Crystal record: HfFeGe (I4/mmm)

The starting structure is a calculated one from the Alexandria database (agm002150305).

Method
r2SCAN: meta-GGA DFT (VASP), gave the structure
PBEsol: plane-wave DFT (GPAW), relaxed for itself
SevenNet-0: machine-learned potential, relaxed for itself
BEEF-vdW: plane-wave DFT (VASP), at the r2SCAN geometry

Computing times, on virtual CPUs of a shared Intel Xeon server
Method | k-points | One run
r2SCAN (VASP) | 9×9×9 | not given
r2SCAN (GPAW) | 9×9×9 | 10 min on 8 CPUs
PBEsol (GPAW) | 9×9×9 | 3.2 min on 6 CPUs
BEEF-vdW (VASP) | 9×9×9 | not given
r2SCAN+rVV10 (VASP) | 9×9×9 | not given
SevenNet-0 | n/a | under 1 s on 1 CPU
PBEsol+DMFT (w2dynamics) | 10×10×10 | not given
One run is the wall time to compute the 6-atom cell from scratch, at fixed geometry with those k-points, plus any analysis of its bands, orbitals and charges, which differs between methods. DMFT's k-points and times are for primitive cells, which can have fewer atoms, and one run covers its bands and all the iterations of its loop.

r2SCAN tends to overstate a metal's moments. BEEF-vdW is a GGA with nonlocal correlation for dispersion forces, fitted with surface chemistry in mind. The density of states is a broadened average over interpolated bands, and can be 20% or more from the value at the Fermi level itself. Bulk HfFeGe was computed with parallel spins. At its relaxed geometry under PBEsol, one antiparallel start ends about 130 meV per magnetic atom higher, and no other order was tried. That test may not hold for r2SCAN, which finds much larger moments.

Properties
Property | r2SCAN | PBEsol | SevenNet-0 | BEEF-vdW
Formation energy (eV/atom) | −0.558 | −0.599 | −0.603 | n/a
Spin moment per atom (μB) | 0.86 | 0.52 | n/a | 0.70
Volume per atom (Å³) | 15.91 | 15.32 | 15.56 | n/a
Bulk modulus (GPa) | n/a | n/a | 158 | n/a
Density of states at E_F (states/eV per atom) | 0.45 | 0.65 | n/a | 0.61

It has no band gap in r2SCAN, and the states at the Fermi level are mainly Fe d and Hf d. Dynamical mean-field theory (PBEsol+DMFT in w2dynamics; U = 6.6 eV and J = 0.82 eV on Fe d) describes the paramagnet at 600 K. Such results depend on U and J. The paramagnet is a bad metal, in which d electrons of Fe scatter too strongly to form quasiparticles, so it has no mass enhancement. It has unscreened d moments of up to 1.8 μB.

Experiment
A sample of this composition has been made, with a cell that fits P-62m (Stein et al., 2019).

Stability
At 0 K, SevenNet-0 finds no imaginary vibration in a supercell of 24 atoms.

Structure
The crystal is tetragonal, I4/mmm (No. 139), with a = 3.730 Å, c = 13.721 Å. Its sites are Fe 4c (0, 1/2, 0); Ge 4e (0, 0, 0.3733); Hf 4e (0, 0, 0.1715).